Relaxed structures: K2Sn2PSb

In K2Sn2PSb, every Sn atom was replaced by Mg, Ge, Cd or Pb. Each began in the structure of K2Sn2PSb, and the atoms and the lattice relaxed within its symmetry.

K2Pb2PSb (P3m1), held on the lattice of K2Sn2PSb, relaxed in PBE (VASP):
{"group": "P3m1", "cell": {"a": 4.259, "c": 13.019}, "sites": [["K", "1a", 0, 0, 0.4948], ["K", "1c", "2/3", "1/3", 0.0241], ["P", "1a", 0, 0, 0.1821], ["Pb", "1b", "1/3", "2/3", 0.2811], ["Pb", "1b", "1/3", "2/3", 0.805], ["Sb", "1c", "2/3", "1/3", 0.682]]}
